Relaxed structures: TaNbSn

Films of TaNbSn with (100) faces were cut to different thicknesses. Each has the bulk's composition, and bare surfaces. The in-plane lattice was held at the bulk's, and all atoms relaxed.

The (100) surface of TaNbSn (I4mm), 3.5 Å film, relaxed in r2SCAN:
6
Lattice="9.0957 0 0 0 3.5442 0 0 0 14.7576" pbc="T T F"
Sn 7.493 1.772 6.5
Nb 1.253 1.772 6.56
Ta 4.69 1.772 6.67
Ta 0.142 0 8.087
Nb 5.801 0 8.198
Sn 2.945 0 8.258

The (100) surface of TaNbSn (I4mm), 3.5 Å film, relaxed in PBEsol:
6
Lattice="9.0629 0 0 0 3.5151 0 0 0 14.7576" pbc="T T F"
Sn 7.47 1.758 6.462
Nb 1.262 1.758 6.583
Ta 4.656 1.758 6.659
Ta 0.124 0 8.099
Nb 5.794 0 8.175
Sn 2.938 0 8.296

The (100) surface of TaNbSn (I4mm), 3.5 Å film, relaxed in r2SCAN+SOC:
6
Lattice="9.0858 0 0 0 3.5458 0 0 0 14.7576" pbc="T T F"
Sn 7.483 1.773 6.491
Nb 1.26 1.773 6.557
Ta 4.679 1.773 6.679
Ta 0.136 0 8.079
Nb 5.803 0 8.201
Sn 2.94 0 8.266

The (100) surface of TaNbSn (I4mm), 5.3 Å film, relaxed in r2SCAN:
9
Lattice="9.0957 0 0 0 3.5442 0 0 0 16.5152" pbc="T T F"
Sn 7.516 1.772 6.306
Nb 1.348 1.772 6.596
Ta 4.58 1.772 6.638
Ta 0.083 0 8.258
Sn 2.946 0 8.258
Nb 5.843 0 8.258
Nb 1.348 1.772 9.92
Ta 4.58 1.772 9.877
Sn 7.516 1.772 10.21

The (100) surface of TaNbSn (I4mm), 5.3 Å film, relaxed in PBEsol:
9
Lattice="9.0629 0 0 0 3.5151 0 0 0 16.5152" pbc="T T F"
Sn 7.489 1.758 6.332
Nb 1.353 1.758 6.615
Ta 4.555 1.758 6.649
Ta 0.083 0 8.258
Sn 2.935 0 8.258
Nb 5.82 0 8.258
Nb 1.353 1.758 9.9
Ta 4.555 1.758 9.866
Sn 7.489 1.758 10.183

The (100) surface of TaNbSn (I4mm), 5.3 Å film, relaxed in r2SCAN+SOC:
9
Lattice="9.0858 0 0 0 3.5458 0 0 0 16.5152" pbc="T T F"
Sn 7.509 1.773 6.308
Nb 1.341 1.773 6.595
Ta 4.578 1.773 6.641
Ta 0.08 0 8.258
Sn 2.942 0 8.258
Nb 5.844 0 8.258
Nb 1.341 1.773 9.921
Ta 4.578 1.773 9.875
Sn 7.509 1.773 10.207

The (100) surface of TaNbSn (I4mm), 7.0 Å film, relaxed in r2SCAN:
12
Lattice="9.0957 0 0 0 3.5442 0 0 0 18.2729" pbc="T T F"
Sn 7.515 1.772 6.29
Nb 1.275 1.772 6.612
Ta 4.653 1.772 6.658
Ta 0 0 8.204
Sn 2.954 0 8.228
Nb 5.927 0 8.215
Sn 7.502 1.772 10.045
Nb 1.379 1.772 10.058
Ta 4.548 1.772 10.068
Ta 0.105 0 11.615
Nb 5.823 0 11.661
Sn 2.967 0 11.983

The (100) surface of TaNbSn (I4mm), 7.0 Å film, relaxed in PBEsol:
12
Lattice="9.0629 0 0 0 3.5151 0 0 0 18.2729" pbc="T T F"
Sn 7.49 1.758 6.282
Nb 1.302 1.758 6.646
Ta 4.608 1.758 6.68
Nb 5.907 0 8.212
Ta 9.059 0 8.207
Sn 2.941 0 8.265
Sn 7.473 1.758 10.008
Nb 1.376 1.758 10.061
Ta 4.527 1.758 10.066
Ta 0.077 0 11.593
Nb 5.833 0 11.627
Sn 2.958 0 11.991

The (100) surface of TaNbSn (I4mm), 7.0 Å film, relaxed in r2SCAN+SOC:
12
Lattice="9.0858 0 0 0 3.5458 0 0 0 18.2729" pbc="T T F"
Sn 7.509 1.773 6.288
Nb 1.284 1.773 6.612
Ta 4.633 1.773 6.665
Ta 0.002 0 8.206
Sn 2.949 0 8.237
Nb 5.923 0 8.216
Sn 7.492 1.773 10.035
Nb 1.381 1.773 10.057
Ta 4.545 1.773 10.067
Ta 0.09 0 11.608
Nb 5.827 0 11.661
Sn 2.966 0 11.985

The (100) surface of TaNbSn (I4mm), 8.8 Å film, relaxed in r2SCAN:
15
Lattice="9.0957 0 0 0 3.5442 0 0 0 20.0305" pbc="T T F"
Sn 7.513 1.772 6.318
Nb 1.253 1.772 6.601
Ta 4.68 1.772 6.648
Sn 2.952 0 8.15
Ta 0.036 0 8.224
Nb 5.889 0 8.247
Nb 1.518 1.772 10.015
Ta 4.401 1.772 10.015
Sn 7.521 1.772 10.015
Ta 0.036 0 11.807
Nb 5.889 0 11.784
Sn 2.952 0 11.881
Nb 1.253 1.772 13.429
Ta 4.68 1.772 13.383
Sn 7.513 1.772 13.712

The (100) surface of TaNbSn (I4mm), 8.8 Å film, relaxed in PBEsol:
15
Lattice="9.0629 0 0 0 3.5151 0 0 0 20.0305" pbc="T T F"
Sn 7.487 1.758 6.344
Nb 1.254 1.758 6.634
Ta 4.661 1.758 6.672
Ta 0.037 0 8.243
Sn 2.94 0 8.163
Nb 5.864 0 8.264
Nb 1.512 1.758 10.015
Ta 4.385 1.758 10.015
Sn 7.49 1.758 10.015
Ta 0.037 0 11.788
Nb 5.864 0 11.767
Sn 2.94 0 11.867
Nb 1.254 1.758 13.396
Ta 4.661 1.758 13.358
Sn 7.487 1.758 13.686

The (100) surface of TaNbSn (I4mm), 8.8 Å film, relaxed in r2SCAN+SOC:
15
Lattice="9.0858 0 0 0 3.5458 0 0 0 20.0305" pbc="T T F"
Sn 7.506 1.773 6.321
Nb 1.26 1.773 6.599
Ta 4.664 1.773 6.648
Ta 0.034 0 8.225
Sn 2.948 0 8.157
Nb 5.886 0 8.247
Nb 1.507 1.773 10.015
Ta 4.407 1.773 10.015
Sn 7.512 1.773 10.015
Ta 0.034 0 11.805
Nb 5.886 0 11.784
Sn 2.948 0 11.873
Nb 1.26 1.773 13.431
Ta 4.664 1.773 13.382
Sn 7.506 1.773 13.709
